Relaxed structures: Sr2PdPtGe6

In Sr2PdPtGe6, every Sr atom was replaced by Ba or Eu. Each began in the structure of Sr2PdPtGe6, and the atoms and the lattice relaxed within its symmetry.

Ba2PdPtGe6 (Amm2), relaxed in r2SCAN:
{"group": "Amm2", "cell": {"a": 6.482, "b": 6.516, "c": 10.302}, "sites": [["Ba", "2a", 0, 0, 0.0002], ["Ba", "2b", 0.5, 0, 0.5014], ["Ge", "2a", 0, 0, 0.3964], ["Ge", "2b", 0.5, 0, 0.9], ["Ge", "8f", 0.2505, 0.2488, 0.2534], ["Pd", "2a", 0, 0, 0.6485], ["Pt", "2b", 0.5, 0, 0.1495]]}

Ba2PdPtGe6 (Amm2), relaxed in HSE06:
{"group": "Amm2", "cell": {"a": 6.45, "b": 6.478, "c": 10.332}, "sites": [["Ba", "2a", 0, 0, 0.9998], ["Ba", "2b", 0.5, 0, 0.5005], ["Ge", "2a", 0, 0, 0.3977], ["Ge", "2b", 0.5, 0, 0.9011], ["Ge", "8f", 0.2507, 0.249, 0.2534], ["Pd", "2a", 0, 0, 0.648], ["Pt", "2b", 0.5, 0, 0.1488]]}

Eu2PdPtGe6 (Amm2), spin-polarized, relaxed in r2SCAN:
{"group": "Amm2", "cell": {"a": 6.323, "b": 6.348, "c": 10.024}, "sites": [["Eu", "2a", 0, 0, 0.9975], ["Eu", "2b", 0.5, 0, 0.4965], ["Ge", "2a", 0, 0, 0.4012], ["Ge", "2b", 0.5, 0, 0.9023], ["Ge", "8f", 0.2496, 0.2498, 0.2549], ["Pd", "2a", 0, 0, 0.6458], ["Pt", "2b", 0.5, 0, 0.1467]]}

Eu2PdPtGe6 (Amm2), spin-polarized, relaxed in HSE06:
{"group": "Amm2", "cell": {"a": 6.307, "b": 6.333, "c": 10.152}, "sites": [["Eu", "2a", 0, 0, 0.9982], ["Eu", "2b", 0.5, 0, 0.4973], ["Ge", "2a", 0, 0, 0.402], ["Ge", "2b", 0.5, 0, 0.9035], ["Ge", "8f", 0.2498, 0.2497, 0.2545], ["Pd", "2a", 0, 0, 0.645], ["Pt", "2b", 0.5, 0, 0.1458]]}
